Mg2Zn2Cd2S4TeSe (Cm)

Mg2Zn2Cd2S4TeSe was modelled from MgCd2S2Te (P3m1; itself made from CdS by substitution) by replacing 50% of the Te by Se in an ordered pattern, then making a 1 + 1 superlattice of Cd and Zn (001) planes (on the ordered crystal's own axes).

How was it computed?
We optimised the atoms and lattice with plane-wave r2SCAN in VASP, keeping the symmetry. We then ran the hybrid HSE06 (VASP) on the result.

Computing times, on virtual CPUs of a shared Intel Xeon server
Method | k-points | One run
r2SCAN (VASP) | 6×4×6 | not given
r2SCAN (GPAW) | 6×4×6 | 14 min on 8 CPUs
LAK (VASP) | 6×4×6 | not given
mTASK (VASP) | 6×4×6 | not given
HSE06 (VASP) | 4×2×4 | not given
HSE03 (VASP) | 4×2×4 | not given
One run is the wall time to compute the 12-atom cell from scratch, at fixed geometry with those k-points, plus any analysis of its bands, orbitals and charges, which differs between methods.

Spin-orbit coupling is left out of the properties listed below, though the crystal holds Te. The formation energy's elemental references include the S8 molecule.

Where are the atoms?
The crystal is monoclinic (Cm). Its primitive cell in POSCAR format:
Mg2Zn2Cd2S4TeSe
1.0
-4.1053 0 0
0 -2.3717 -6.7343
2.0526 -10.6599 -0.0487
Mg S Zn Cd Se Te
2 4 2 2 1 1
Direct
0.1727 0.4968 0.3453
0.6801 0.9878 0.3602
0.367 0.6522 0.734
0.8723 0.1052 0.7446
0.7083 0.6233 0.4165
0.2148 0.1251 0.4297
0.9895 0.9954 0.9789
0.3324 0.0025 0.6648
0.4926 0.5217 0.9852
0.8354 0.4887 0.6708
0.0448 0.6378 0.0896
0.5402 0.1136 0.0804

What does the calculation predict?
Band gap (eV): r2SCAN gives 1.32, HSE06 gives 1.79
Formation energy (eV/atom): r2SCAN gives −1.021
Volume per atom (Å³): r2SCAN gives 24.52
Harmonic-mean electron mass (m_e): r2SCAN gives 0.193

In r2SCAN the gap is direct in this ordered cell; the valence edge is mainly Te p and Se p; the conduction edge is mainly S s, Cd s and Zn s. mTASK in the program VASP disagrees on the band gap, giving 2.56 eV. PBEsol in the program VASP disagrees on the band gap, giving 0.79 eV.

What is known of its stability?
At 0 K, the machine-learned potential MACE-MPA-0 finds no imaginary vibration in a supercell of 24 atoms.